Relaxed structures: WNb2S4Se2

In WNb2S4Se2, every Nb atom was replaced by Mo, Hf or Ta. Each began in the structure of WNb2S4Se2, and the atoms and the lattice relaxed within its symmetry.

WMo2S4Se2 (P3m1), unstable to distortion according to a learned potential, relaxed in r2SCAN+D3(BJ) (VASP):
{"group": "P3m1", "cell": {"a": 3.212, "c": 19.418}, "sites": [["Mo", "1a", 0, 0, 0.9997], ["Mo", "1b", "1/3", "2/3", 0.3155], ["S", "1a", 0, 0, 0.2362], ["S", "1a", 0, 0, 0.3948], ["S", "1b", "1/3", "2/3", 0.079], ["S", "1b", "1/3", "2/3", 0.9203], ["Se", "1b", "1/3", "2/3", 0.5556], ["Se", "1b", "1/3", "2/3", 0.7305], ["W", "1a", 0, 0, 0.643]]}

WMo2S4Se2 (P3m1), unstable to distortion according to a learned potential, relaxed in rev-vdW-DF2 (VASP):
{"group": "P3m1", "cell": {"a": 3.211, "c": 19.455}, "sites": [["Mo", "1a", 0, 0, 0.0003], ["Mo", "1b", "1/3", "2/3", 0.3154], ["S", "1a", 0, 0, 0.2355], ["S", "1a", 0, 0, 0.3953], ["S", "1b", "1/3", "2/3", 0.0802], ["S", "1b", "1/3", "2/3", 0.9204], ["Se", "1b", "1/3", "2/3", 0.554], ["Se", "1b", "1/3", "2/3", 0.731], ["W", "1a", 0, 0, 0.6425]]}

WHf2S4Se2 (P3m1), unstable to distortion according to a learned potential, relaxed in rev-vdW-DF2 (VASP):
{"group": "P3m1", "cell": {"a": 3.444, "c": 19.241}, "sites": [["Hf", "1a", 0, 0, 0.997], ["Hf", "1b", "1/3", "2/3", 0.318], ["S", "1a", 0, 0, 0.2361], ["S", "1a", 0, 0, 0.4008], ["S", "1b", "1/3", "2/3", 0.0792], ["S", "1b", "1/3", "2/3", 0.9144], ["Se", "1b", "1/3", "2/3", 0.5581], ["Se", "1b", "1/3", "2/3", 0.728], ["W", "1a", 0, 0, 0.643]]}

WTa2S4Se2 (P3m1), unstable to distortion according to a learned potential, relaxed in rev-vdW-DF2 (VASP):
{"group": "P3m1", "cell": {"a": 3.312, "c": 19.257}, "sites": [["S", "1a", 0, 0, 0.2349], ["S", "1a", 0, 0, 0.398], ["S", "1b", "1/3", "2/3", 0.0797], ["S", "1b", "1/3", "2/3", 0.9166], ["Se", "1b", "1/3", "2/3", 0.5562], ["Se", "1b", "1/3", "2/3", 0.731], ["Ta", "1a", 0, 0, 0.9982], ["Ta", "1b", "1/3", "2/3", 0.3163], ["W", "1a", 0, 0, 0.6437]]}
